Relaxed structures: ScAl2Ga2N5

The Sc and Ga atoms of ScAl2Ga2N5 were arranged in different patterns on the sites that they share. All patterns used one cell of 20 atoms with 6 of these sites, and the atoms and the lattice relaxed.

ScAl2Ga2N5 (Imm2), Imm2 order with 40% unlike pairs, relaxed in HSE06 (VASP):
{"group": "Imm2", "cell": {"a": 3.195, "b": 3.195, "c": 22.616}, "sites": [["Al", "2a", 0, 0, 0.206], ["Al", "2a", 0, 0, 0.3975], ["Ga", "2a", 0, 0, 0.8019], ["Ga", "2a", 0, 0, 0.9933], ["N", "2b", 0, 0.5, 0.1593], ["N", "2b", 0, 0.5, 0.352], ["N", "2b", 0, 0.5, 0.5436], ["N", "2b", 0, 0.5, 0.7521], ["N", "2b", 0, 0.5, 0.9433], ["Sc", "2a", 0, 0, 0.6011]]}

ScAl2Ga2N5 (Imm2), Imm2 order with 40% unlike pairs, relaxed in PBEsol (VASP) (doubtful: it relaxed to a cell whose proportions differ from the given one's by over 8%):
{"group": "Imm2", "cell": {"a": 3.195, "b": 3.196, "c": 22.609}, "sites": [["Al", "2a", 0, 0, 0.2056], ["Al", "2a", 0, 0, 0.3977], ["Ga", "2a", 0, 0, 0.8018], ["Ga", "2a", 0, 0, 0.9937], ["N", "2b", 0, 0.5, 0.1589], ["N", "2b", 0, 0.5, 0.3519], ["N", "2b", 0, 0.5, 0.5438], ["N", "2b", 0, 0.5, 0.7519], ["N", "2b", 0, 0.5, 0.9436], ["Sc", "2a", 0, 0, 0.601]]}

ScAl2Ga2N5 (started in Imm2), Imm2 order with 40% unlike pairs, relaxed in r2SCAN (VASP):
{"group": "C2", "cell": {"a": 4.523, "b": 22.656, "c": 3.198, "beta": 134.98}, "sites": [["Al", "2a", 0, 0.6025, 0], ["Al", "2a", 0, 0.794, 0], ["Ga", "2a", 0, 0.0068, 0], ["Ga", "2a", 0, 0.1981, 0], ["N", "2b", 0, 0.1478, 0.5], ["N", "2b", 0, 0.3403, 0.5], ["N", "2b", 0, 0.557, 0.5], ["N", "2b", 0, 0.7481, 0.5], ["N", "2b", 0, 0.9565, 0.5], ["Sc", "2a", 0, 0.3988, 0]]}

ScAl2Ga2N5 (C2), relaxed in PBEsol (VASP) (doubtful: it relaxed to a cell whose proportions differ from the given one's by over 8%):
{"group": "C2", "cell": {"a": 4.516, "b": 22.653, "c": 4.515, "beta": 90.04}, "sites": [["Al", "2a", 0, 0.2005, 0], ["Al", "2a", 0, 0.4009, 0], ["Al", "2b", 0, 0.7006, 0.5], ["Al", "2b", 0, 0.9014, 0.5], ["Ga", "2a", 0, 0.8013, 0], ["Ga", "2a", 0, 0.9967, 0], ["Ga", "2b", 0, 0.1002, 0.5], ["Ga", "2b", 0, 0.4975, 0.5], ["N", "4c", 0.2383, 0.7469, 0.7619], ["N", "4c", 0.2387, 0.1543, 0.7384], ["N", "4c", 0.2397, 0.0468, 0.2587], ["N", "4c", 0.2411, 0.855, 0.2421], ["N", "4c", 0.2461, 0.4472, 0.2506], ["Sc", "2a", 0, 0.6004, 0], ["Sc", "2b", 0, 0.3004, 0.5]]}

ScAl2Ga2N5 (C2), relaxed in r2SCAN (VASP):
{"group": "C2", "cell": {"a": 4.52, "b": 22.686, "c": 4.522, "beta": 90.03}, "sites": [["Al", "2a", 0, 0.2006, 0], ["Al", "2a", 0, 0.4009, 0], ["Al", "2b", 0, 0.7006, 0.5], ["Al", "2b", 0, 0.9014, 0.5], ["Ga", "2a", 0, 0.8013, 0], ["Ga", "2a", 0, 0.9964, 0], ["Ga", "2b", 0, 0.1004, 0.5], ["Ga", "2b", 0, 0.4973, 0.5], ["N", "4c", 0.2378, 0.7466, 0.7624], ["N", "4c", 0.2382, 0.1548, 0.7379], ["N", "4c", 0.2392, 0.0466, 0.2592], ["N", "4c", 0.2407, 0.8554, 0.2416], ["N", "4c", 0.246, 0.4468, 0.2506], ["Sc", "2a", 0, 0.6005, 0], ["Sc", "2b", 0, 0.3004, 0.5]]}

ScAl2Ga2N5 (I-4m2), Imm2 order with 0% unlike pairs, relaxed in HSE06 (VASP):
{"group": "I-4m2", "cell": {"a": 3.192, "c": 22.662}, "sites": [["Al", "4e", 0, 0, 0.1048], ["Ga", "4e", 0, 0, 0.2995], ["N", "2c", 0, 0.5, 0.25], ["N", "4f", 0, 0.5, 0.058], ["N", "4f", 0, 0.5, 0.6507], ["Sc", "2b", 0, 0, 0.5]]}

ScAl2Ga2N5 (I-4m2), Imm2 order with 0% unlike pairs, relaxed in PBEsol (VASP) (doubtful: it relaxed to a cell whose proportions differ from the given one's by over 8%):
{"group": "I-4m2", "cell": {"a": 3.192, "c": 22.66}, "sites": [["Al", "4e", 0, 0, 0.3955], ["Ga", "4e", 0, 0, 0.2005], ["N", "2c", 0, 0.5, 0.25], ["N", "4f", 0, 0.5, 0.0577], ["N", "4f", 0, 0.5, 0.6507], ["Sc", "2a", 0, 0, 0]]}

ScAl2Ga2N5 (started in I-4m2), Imm2 order with 0% unlike pairs, relaxed in r2SCAN (VASP):
{"group": "F222", "cell": {"a": 4.519, "b": 4.521, "c": 22.696}, "sites": [["Al", "8g", 0, 0, 0.1047], ["Ga", "8g", 0, 0, 0.2995], ["N", "4c", 0.25, 0.25, 0.25], ["N", "8h", 0.25, 0.25, 0.0583], ["N", "8h", 0.25, 0.25, 0.6505], ["Sc", "4b", 0, 0, 0.5]]}
